Relaxed structures: Nb3Ru2Al7

Biaxial strain was applied to Nb3Ru2Al7 in the (100) plane. Positive strain is tensile. Indices refer to the conventional cell of the ordered crystal (Fmmm). On the tetragonal axes of the simpler crystal in which Al and Ru aren't told apart, (100) is of the type {110}. The atoms and the rest of the lattice relaxed, so that the only stress is the imposed one.

Nb3Ru2Al7 (Fmmm), relaxed in r2SCAN (VASP):
{"group": "Fmmm", "cell": {"a": 5.47, "b": 8.194, "c": 16.534}, "sites": [["Al", "4a", 0, 0, 0], ["Al", "8f", 0.25, 0.25, 0.25], ["Al", "16j", 0.25, 0.25, 0.0846], ["Nb", "4b", 0, 0, 0.5], ["Nb", "8i", 0, 0, 0.1658], ["Ru", "8i", 0, 0, 0.3363]]}

Nb3Ru2Al7 (Fmmm), -0.5% biaxial strain in the (100) plane, relaxed in r2SCAN (VASP):
{"group": "Fmmm", "cell": {"a": 5.487, "b": 8.152, "c": 16.452}, "sites": [["Al", "4a", 0, 0, 0], ["Al", "8f", 0.25, 0.25, 0.25], ["Al", "16j", 0.25, 0.25, 0.0846], ["Nb", "4b", 0, 0, 0.5], ["Nb", "8i", 0, 0, 0.1658], ["Ru", "8i", 0, 0, 0.3363]]}

Nb3Ru2Al7 (Fmmm), -0.5% biaxial strain in the (100) plane, relaxed in PBEsol (VASP):
{"group": "Fmmm", "cell": {"a": 5.48, "b": 8.107, "c": 16.41}, "sites": [["Al", "4a", 0, 0, 0], ["Al", "8f", 0.25, 0.25, 0.25], ["Al", "16j", 0.25, 0.25, 0.085], ["Nb", "4b", 0, 0, 0.5], ["Nb", "8i", 0, 0, 0.1664], ["Ru", "8i", 0, 0, 0.3363]]}

Nb3Ru2Al7 (Fmmm), -1% biaxial strain in the (100) plane, relaxed in r2SCAN (VASP):
{"group": "Fmmm", "cell": {"a": 5.507, "b": 8.111, "c": 16.37}, "sites": [["Al", "4a", 0, 0, 0], ["Al", "8f", 0.25, 0.25, 0.25], ["Al", "16j", 0.25, 0.25, 0.0846], ["Nb", "4b", 0, 0, 0.5], ["Nb", "8i", 0, 0, 0.1659], ["Ru", "8i", 0, 0, 0.3363]]}

Nb3Ru2Al7 (Fmmm), -1% biaxial strain in the (100) plane, relaxed in PBEsol (VASP):
{"group": "Fmmm", "cell": {"a": 5.501, "b": 8.067, "c": 16.328}, "sites": [["Al", "4a", 0, 0, 0], ["Al", "8f", 0.25, 0.25, 0.25], ["Al", "16j", 0.25, 0.25, 0.085], ["Nb", "4b", 0, 0, 0.5], ["Nb", "8i", 0, 0, 0.1665], ["Ru", "8i", 0, 0, 0.3364]]}

Nb3Ru2Al7 (Fmmm), -1.5% biaxial strain in the (100) plane, relaxed in r2SCAN (VASP):
{"group": "Fmmm", "cell": {"a": 5.528, "b": 8.07, "c": 16.287}, "sites": [["Al", "4a", 0, 0, 0], ["Al", "8f", 0.25, 0.25, 0.25], ["Al", "16j", 0.25, 0.25, 0.0846], ["Nb", "4b", 0, 0, 0.5], ["Nb", "8i", 0, 0, 0.166], ["Ru", "8i", 0, 0, 0.3364]]}

Nb3Ru2Al7 (Fmmm), -1.5% biaxial strain in the (100) plane, relaxed in PBEsol (VASP):
{"group": "Fmmm", "cell": {"a": 5.523, "b": 8.026, "c": 16.245}, "sites": [["Al", "4a", 0, 0, 0], ["Al", "8f", 0.25, 0.25, 0.25], ["Al", "16j", 0.25, 0.25, 0.085], ["Nb", "4b", 0, 0, 0.5], ["Nb", "8i", 0, 0, 0.1666], ["Ru", "8i", 0, 0, 0.3365]]}

Nb3Ru2Al7 (Fmmm), -1.5% biaxial strain in the (100) plane, other dimensions held, relaxed in r2SCAN (VASP):
{"group": "Fmmm", "cell": {"a": 5.47, "b": 8.07, "c": 16.287}, "sites": [["Al", "4a", 0, 0, 0], ["Al", "8f", 0.25, 0.25, 0.25], ["Al", "16j", 0.25, 0.25, 0.0845], ["Nb", "4b", 0, 0, 0.5], ["Nb", "8i", 0, 0, 0.1658], ["Ru", "8i", 0, 0, 0.3362]]}

Nb3Ru2Al7 (Fmmm), -1.5% biaxial strain in the (100) plane, other dimensions held, relaxed in PBEsol (VASP):
{"group": "Fmmm", "cell": {"a": 5.461, "b": 8.026, "c": 16.245}, "sites": [["Al", "4a", 0, 0, 0], ["Al", "8f", 0.25, 0.25, 0.25], ["Al", "16j", 0.25, 0.25, 0.0848], ["Nb", "4b", 0, 0, 0.5], ["Nb", "8i", 0, 0, 0.1663], ["Ru", "8i", 0, 0, 0.3362]]}
